Relaxed structures: Na3Sr3P2Sb

In Na3Sr3P2Sb, every Sr atom was replaced by Ca or Ba. Each began in the structure of Na3Sr3P2Sb, and the atoms and the lattice relaxed within its symmetry.

Na3Sr3P2Sb (P-62m), relaxed in r2SCAN+D3(BJ) (GPAW):
{"group": "P-62m", "cell": {"a": 7.774, "c": 4.596}, "sites": [["Na", "3f", 0, 0.7458, 0], ["P", "2c", "1/3", "2/3", 0], ["Sb", "1b", 0, 0, 0.5], ["Sr", "3g", 0, 0.4326, 0.5]]}

Na3Sr3P2Sb (P-62m), relaxed in mBEEF (VASP):
{"group": "P-62m", "cell": {"a": 7.847, "c": 4.615}, "sites": [["Na", "3f", 0, 0.7447, 0], ["P", "2c", "1/3", "2/3", 0], ["Sb", "1b", 0, 0, 0.5], ["Sr", "3g", 0, 0.4304, 0.5]]}

Na3Ca3P2Sb (P-62m), relaxed in PBEsol (our DFT code):
{"group": "P-62m", "cell": {"a": 7.516, "c": 4.424}, "sites": [["Ca", "3g", 0, 0.4296, 0.5], ["Na", "3f", 0, 0.742, 0], ["P", "2c", "1/3", "2/3", 0], ["Sb", "1b", 0, 0, 0.5]]}

Na3Ca3P2Sb (P-62m), relaxed in r2SCAN+D3(BJ) (GPAW):
{"group": "P-62m", "cell": {"a": 7.516, "c": 4.428}, "sites": [["Ca", "3g", 0, 0.4303, 0.5], ["Na", "3f", 0, 0.7422, 0], ["P", "2c", "1/3", "2/3", 0], ["Sb", "1b", 0, 0, 0.5]]}

Na3Ca3P2Sb (P-62m), relaxed in mBEEF (VASP):
{"group": "P-62m", "cell": {"a": 7.569, "c": 4.457}, "sites": [["Ca", "3g", 0, 0.4315, 0.5], ["Na", "3f", 0, 0.7391, 0], ["P", "2c", "1/3", "2/3", 0], ["Sb", "1b", 0, 0, 0.5]]}

Na3Ba3P2Sb (P-62m), relaxed in PBEsol (our DFT code):
{"group": "P-62m", "cell": {"a": 8.017, "c": 4.754}, "sites": [["Ba", "3g", 0, 0.4313, 0.5], ["Na", "3f", 0, 0.7475, 0], ["P", "2c", "1/3", "2/3", 0], ["Sb", "1b", 0, 0, 0.5]]}

Na3Ba3P2Sb (P-62m), relaxed in r2SCAN+D3(BJ) (GPAW):
{"group": "P-62m", "cell": {"a": 8.068, "c": 4.792}, "sites": [["Ba", "3g", 0, 0.4323, 0.5], ["Na", "3f", 0, 0.7481, 0], ["P", "2c", "1/3", "2/3", 0], ["Sb", "1b", 0, 0, 0.5]]}

Na3Ca3P2Sb (P-62m), held on the lattice of Na3Sr3P2Sb, relaxed in r2SCAN (our DFT code):
{"group": "P-62m", "cell": {"a": 7.836, "c": 4.621}, "sites": [["Ca", "3g", 0, 0.4248, 0.5], ["Na", "3f", 0, 0.7418, 0], ["P", "2c", "1/3", "2/3", 0], ["Sb", "1b", 0, 0, 0.5]]}

Na3Ca3P2Sb (P-62m), held on the lattice of Na3Sr3P2Sb, relaxed in PBEsol (our DFT code):
{"group": "P-62m", "cell": {"a": 7.765, "c": 4.582}, "sites": [["Ca", "3g", 0, 0.4256, 0.5], ["Na", "3f", 0, 0.7419, 0], ["P", "2c", "1/3", "2/3", 0], ["Sb", "1b", 0, 0, 0.5]]}

Na3Ca3P2Sb (P-62m), held on the lattice of Na3Sr3P2Sb, relaxed in r2SCAN+D3(BJ) (GPAW):
{"group": "P-62m", "cell": {"a": 7.774, "c": 4.596}, "sites": [["Ca", "3g", 0, 0.4261, 0.5], ["Na", "3f", 0, 0.7421, 0], ["P", "2c", "1/3", "2/3", 0], ["Sb", "1b", 0, 0, 0.5]]}

Na3Ca3P2Sb (P-62m), held on the lattice of Na3Sr3P2Sb, relaxed in mBEEF (VASP):
{"group": "P-62m", "cell": {"a": 7.848, "c": 4.612}, "sites": [["Ca", "3g", 0, 0.4256, 0.5], ["Na", "3f", 0, 0.7428, 0], ["P", "2c", "1/3", "2/3", 0], ["Sb", "1b", 0, 0, 0.5]]}
